Relaxed structures: ScPdAuZn

In ScPdAuZn, every Au atom was replaced by Cu, Ag or Cd. Each began in the structure of ScPdAuZn, and the atoms and the lattice relaxed within its symmetry.

ScPdAuZn (F-43m), relaxed in WC (Quantum ESPRESSO):
{"group": "F-43m", "cell": {"a": 6.382}, "sites": [["Au", "4d", 0.25, 0.25, 0.75], ["Pd", "4c", 0.25, 0.25, 0.25], ["Sc", "4a", 0, 0, 0], ["Zn", "4b", 0, 0, 0.5]]}

ScPdAuZn (F-43m), relaxed in mBEEF (VASP):
{"group": "F-43m", "cell": {"a": 6.416}, "sites": [["Au", "4d", 0.25, 0.25, 0.75], ["Pd", "4c", 0.25, 0.25, 0.25], ["Sc", "4a", 0, 0, 0], ["Zn", "4b", 0, 0, 0.5]]}

ScPdAuZn (F-43m), relaxed in LAK (VASP):
{"group": "F-43m", "cell": {"a": 6.547}, "sites": [["Au", "4d", 0.25, 0.25, 0.75], ["Pd", "4c", 0.25, 0.25, 0.25], ["Sc", "4a", 0, 0, 0], ["Zn", "4b", 0, 0, 0.5]]}

ScPdAuZn (F-43m), relaxed in HSE03+SOC (our DFT code):
{"group": "F-43m", "cell": {"a": 6.446}, "sites": [["Au", "4d", 0.25, 0.25, 0.75], ["Pd", "4c", 0.25, 0.25, 0.25], ["Sc", "4a", 0, 0, 0], ["Zn", "4b", 0, 0, 0.5]]}

ScPdAuZn (F-43m), relaxed in HSE06 (our DFT code):
{"group": "F-43m", "cell": {"a": 6.45}, "sites": [["Au", "4d", 0.25, 0.25, 0.75], ["Pd", "4c", 0.25, 0.25, 0.25], ["Sc", "4a", 0, 0, 0], ["Zn", "4b", 0, 0, 0.5]]}

ScPdCuZn (F-43m), unstable to distortion according to a learned potential, relaxed in PBEsol (our DFT code):
{"group": "F-43m", "cell": {"a": 6.202}, "sites": [["Cu", "4d", 0.25, 0.25, 0.75], ["Pd", "4c", 0.25, 0.25, 0.25], ["Sc", "4a", 0, 0, 0], ["Zn", "4b", 0, 0, 0.5]]}

ScPdCuZn (F-43m), unstable to distortion according to a learned potential, relaxed in WC (Quantum ESPRESSO):
{"group": "F-43m", "cell": {"a": 6.208}, "sites": [["Cu", "4d", 0.25, 0.25, 0.75], ["Pd", "4c", 0.25, 0.25, 0.25], ["Sc", "4a", 0, 0, 0], ["Zn", "4b", 0, 0, 0.5]]}

ScPdCuZn (F-43m), unstable to distortion according to a learned potential, relaxed in mBEEF (VASP):
{"group": "F-43m", "cell": {"a": 6.263}, "sites": [["Cu", "4d", 0.25, 0.25, 0.75], ["Pd", "4c", 0.25, 0.25, 0.25], ["Sc", "4a", 0, 0, 0], ["Zn", "4b", 0, 0, 0.5]]}

ScPdCuZn (F-43m), unstable to distortion according to a learned potential, relaxed in LAK (VASP):
{"group": "F-43m", "cell": {"a": 6.365}, "sites": [["Cu", "4d", 0.25, 0.25, 0.75], ["Pd", "4c", 0.25, 0.25, 0.25], ["Sc", "4a", 0, 0, 0], ["Zn", "4b", 0, 0, 0.5]]}

ScPdCuZn (F-43m), unstable to distortion according to a learned potential, relaxed in HSE03+SOC (our DFT code):
{"group": "F-43m", "cell": {"a": 6.301}, "sites": [["Cu", "4d", 0.25, 0.25, 0.75], ["Pd", "4c", 0.25, 0.25, 0.25], ["Sc", "4a", 0, 0, 0], ["Zn", "4b", 0, 0, 0.5]]}

ScPdCuZn (F-43m), unstable to distortion according to a learned potential, relaxed in HSE06 (our DFT code):
{"group": "F-43m", "cell": {"a": 6.297}, "sites": [["Cu", "4d", 0.25, 0.25, 0.75], ["Pd", "4c", 0.25, 0.25, 0.25], ["Sc", "4a", 0, 0, 0], ["Zn", "4b", 0, 0, 0.5]]}

ScPdAgZn (F-43m), relaxed in PBEsol (our DFT code):
{"group": "F-43m", "cell": {"a": 6.372}, "sites": [["Ag", "4d", 0.25, 0.25, 0.75], ["Pd", "4c", 0.25, 0.25, 0.25], ["Sc", "4a", 0, 0, 0], ["Zn", "4b", 0, 0, 0.5]]}

ScPdAgZn (F-43m), relaxed in WC (Quantum ESPRESSO):
{"group": "F-43m", "cell": {"a": 6.379}, "sites": [["Ag", "4d", 0.25, 0.25, 0.75], ["Pd", "4c", 0.25, 0.25, 0.25], ["Sc", "4a", 0, 0, 0], ["Zn", "4b", 0, 0, 0.5]]}

ScPdAgZn (F-43m), relaxed in mBEEF (VASP):
{"group": "F-43m", "cell": {"a": 6.437}, "sites": [["Ag", "4d", 0.25, 0.25, 0.75], ["Pd", "4c", 0.25, 0.25, 0.25], ["Sc", "4a", 0, 0, 0], ["Zn", "4b", 0, 0, 0.5]]}

ScPdAgZn (F-43m), relaxed in LAK (VASP):
{"group": "F-43m", "cell": {"a": 6.566}, "sites": [["Ag", "4d", 0.25, 0.25, 0.75], ["Pd", "4c", 0.25, 0.25, 0.25], ["Sc", "4a", 0, 0, 0], ["Zn", "4b", 0, 0, 0.5]]}

ScPdAgZn (F-43m), relaxed in HSE03+SOC (our DFT code):
{"group": "F-43m", "cell": {"a": 6.468}, "sites": [["Ag", "4d", 0.25, 0.25, 0.75], ["Pd", "4c", 0.25, 0.25, 0.25], ["Sc", "4a", 0, 0, 0], ["Zn", "4b", 0, 0, 0.5]]}

ScPdAgZn (F-43m), relaxed in HSE06 (our DFT code):
{"group": "F-43m", "cell": {"a": 6.464}, "sites": [["Ag", "4d", 0.25, 0.25, 0.75], ["Pd", "4c", 0.25, 0.25, 0.25], ["Sc", "4a", 0, 0, 0], ["Zn", "4b", 0, 0, 0.5]]}

ScPdCdZn (F-43m), unstable to distortion according to a learned potential, relaxed in PBEsol (our DFT code):
{"group": "F-43m", "cell": {"a": 6.463}, "sites": [["Cd", "4d", 0.25, 0.25, 0.75], ["Pd", "4c", 0.25, 0.25, 0.25], ["Sc", "4a", 0, 0, 0], ["Zn", "4b", 0, 0, 0.5]]}

ScPdCdZn (F-43m), unstable to distortion according to a learned potential, relaxed in WC (Quantum ESPRESSO):
{"group": "F-43m", "cell": {"a": 6.463}, "sites": [["Cd", "4d", 0.25, 0.25, 0.75], ["Pd", "4c", 0.25, 0.25, 0.25], ["Sc", "4a", 0, 0, 0], ["Zn", "4b", 0, 0, 0.5]]}

ScPdCdZn (F-43m), unstable to distortion according to a learned potential, relaxed in mBEEF (VASP):
{"group": "F-43m", "cell": {"a": 6.53}, "sites": [["Cd", "4d", 0.25, 0.25, 0.75], ["Pd", "4c", 0.25, 0.25, 0.25], ["Sc", "4a", 0, 0, 0], ["Zn", "4b", 0, 0, 0.5]]}

ScPdCdZn (F-43m), unstable to distortion according to a learned potential, relaxed in LAK (VASP):
{"group": "F-43m", "cell": {"a": 6.662}, "sites": [["Cd", "4d", 0.25, 0.25, 0.75], ["Pd", "4c", 0.25, 0.25, 0.25], ["Sc", "4a", 0, 0, 0], ["Zn", "4b", 0, 0, 0.5]]}

ScPdCdZn (F-43m), unstable to distortion according to a learned potential, relaxed in HSE03+SOC (our DFT code):
{"group": "F-43m", "cell": {"a": 6.56}, "sites": [["Cd", "4d", 0.25, 0.25, 0.75], ["Pd", "4c", 0.25, 0.25, 0.25], ["Sc", "4a", 0, 0, 0], ["Zn", "4b", 0, 0, 0.5]]}

ScPdCdZn (F-43m), unstable to distortion according to a learned potential, relaxed in HSE06 (our DFT code):
{"group": "F-43m", "cell": {"a": 6.556}, "sites": [["Cd", "4d", 0.25, 0.25, 0.75], ["Pd", "4c", 0.25, 0.25, 0.25], ["Sc", "4a", 0, 0, 0], ["Zn", "4b", 0, 0, 0.5]]}

ScPdCdZn (F-43m), held on the lattice of ScPdAuZn, relaxed in r2SCAN (our DFT code):
{"group": "F-43m", "cell": {"a": 6.42}, "sites": [["Cd", "4d", 0.25, 0.25, 0.75], ["Pd", "4c", 0.25, 0.25, 0.25], ["Sc", "4a", 0, 0, 0], ["Zn", "4b", 0, 0, 0.5]]}

ScPdCdZn (F-43m), held on the lattice of ScPdAuZn, relaxed in PBEsol (our DFT code):
{"group": "F-43m", "cell": {"a": 6.372}, "sites": [["Cd", "4d", 0.25, 0.25, 0.75], ["Pd", "4c", 0.25, 0.25, 0.25], ["Sc", "4a", 0, 0, 0], ["Zn", "4b", 0, 0, 0.5]]}

ScPdCdZn (F-43m), held on the lattice of ScPdAuZn, relaxed in WC (Quantum ESPRESSO):
{"group": "F-43m", "cell": {"a": 6.382}, "sites": [["Cd", "4d", 0.25, 0.25, 0.75], ["Pd", "4c", 0.25, 0.25, 0.25], ["Sc", "4a", 0, 0, 0], ["Zn", "4b", 0, 0, 0.5]]}

ScPdCdZn (F-43m), held on the lattice of ScPdAuZn, relaxed in mBEEF (VASP):
{"group": "F-43m", "cell": {"a": 6.416}, "sites": [["Cd", "4d", 0.25, 0.25, 0.75], ["Pd", "4c", 0.25, 0.25, 0.25], ["Sc", "4a", 0, 0, 0], ["Zn", "4b", 0, 0, 0.5]]}

ScPdCdZn (F-43m), held on the lattice of ScPdAuZn, relaxed in LAK (VASP):
{"group": "F-43m", "cell": {"a": 6.547}, "sites": [["Cd", "4d", 0.25, 0.25, 0.75], ["Pd", "4c", 0.25, 0.25, 0.25], ["Sc", "4a", 0, 0, 0], ["Zn", "4b", 0, 0, 0.5]]}

ScPdCdZn (F-43m), held on the lattice of ScPdAuZn, relaxed in HSE03+SOC (our DFT code):
{"group": "F-43m", "cell": {"a": 6.446}, "sites": [["Cd", "4d", 0.25, 0.25, 0.75], ["Pd", "4c", 0.25, 0.25, 0.25], ["Sc", "4a", 0, 0, 0], ["Zn", "4b", 0, 0, 0.5]]}

ScPdCdZn (F-43m), held on the lattice of ScPdAuZn, relaxed in HSE06 (our DFT code):
{"group": "F-43m", "cell": {"a": 6.45}, "sites": [["Cd", "4d", 0.25, 0.25, 0.75], ["Pd", "4c", 0.25, 0.25, 0.25], ["Sc", "4a", 0, 0, 0], ["Zn", "4b", 0, 0, 0.5]]}
